Relaxed structures: NbWS4

Biaxial strain was applied to NbWS4 in the (100) plane. Positive strain is tensile. Indices refer to the conventional cell of the ordered crystal (Cm). On the hexagonal axes of the simpler crystal in which Nb and W aren't told apart, (100) is of the type {0001}. The atoms and the rest of the lattice relaxed, so that the only stress is the imposed one.

NbWS4 (Cm), -2.4% biaxial strain in the (100) plane, relaxed in PBE+D3(BJ) (VASP):
{"group": "Cm", "cell": {"a": 11.996, "b": 3.153, "c": 5.476, "beta": 98.91}, "sites": [["Nb", "2a", 0.4991, 0, 0.4952], ["S", "2a", 0.1313, 0.5, 0.8818], ["S", "2a", 0.1347, 0, 0.3749], ["S", "2a", 0.3632, 0.5, 0.2831], ["S", "2a", 0.3665, 0, 0.7918], ["W", "2a", 0.4991, 0.5, 0.0044]]}

NbWS4 (Cm), -1.2% biaxial strain in the (100) plane, relaxed in PBE+D3(BJ) (VASP):
{"group": "Cm", "cell": {"a": 11.951, "b": 3.191, "c": 5.544, "beta": 99.05}, "sites": [["Nb", "2a", 0.0009, 0.5, 0.5043], ["S", "2a", 0.1329, 0.5, 0.2075], ["S", "2a", 0.1359, 0, 0.717], ["S", "2a", 0.3663, 0.5, 0.6257], ["S", "2a", 0.3692, 0, 0.118], ["W", "2a", 0.0009, 0, 0.9962]]}

NbWS4 (Cm), +1.2% biaxial strain in the (100) plane, relaxed in PBE+D3(BJ) (VASP):
{"group": "Cm", "cell": {"a": 11.877, "b": 3.269, "c": 5.679, "beta": 99.32}, "sites": [["Nb", "2a", 0.4992, 0, 0.4954], ["S", "2a", 0.1293, 0.5, 0.8822], ["S", "2a", 0.132, 0, 0.3732], ["S", "2a", 0.3657, 0.5, 0.2827], ["S", "2a", 0.3685, 0, 0.794], ["W", "2a", 0.4992, 0.5, 0.0037]]}

NbWS4 (Cm), +2.4% biaxial strain in the (100) plane, relaxed in PBE+D3(BJ) (VASP):
{"group": "Cm", "cell": {"a": 11.832, "b": 3.308, "c": 5.746, "beta": 99.48}, "sites": [["Nb", "2a", 0.0008, 0.5, 0.5046], ["S", "2a", 0.1309, 0.5, 0.2053], ["S", "2a", 0.1336, 0, 0.7176], ["S", "2a", 0.3687, 0.5, 0.6273], ["S", "2a", 0.3713, 0, 0.1174], ["W", "2a", 0.0007, 0, 0.9965]]}

NbWS4 (Cm), +2.4% biaxial strain in the (100) plane, other dimensions held, relaxed in PBE+D3(BJ) (VASP):
{"group": "Cm", "cell": {"a": 11.924, "b": 3.308, "c": 5.746, "beta": 99.4}, "sites": [["Nb", "2a", 0.0008, 0.5, 0.5047], ["S", "2a", 0.13, 0.5, 0.205], ["S", "2a", 0.1327, 0, 0.7172], ["S", "2a", 0.3696, 0.5, 0.6277], ["S", "2a", 0.3722, 0, 0.1177], ["W", "2a", 0.0008, 0, 0.9964]]}
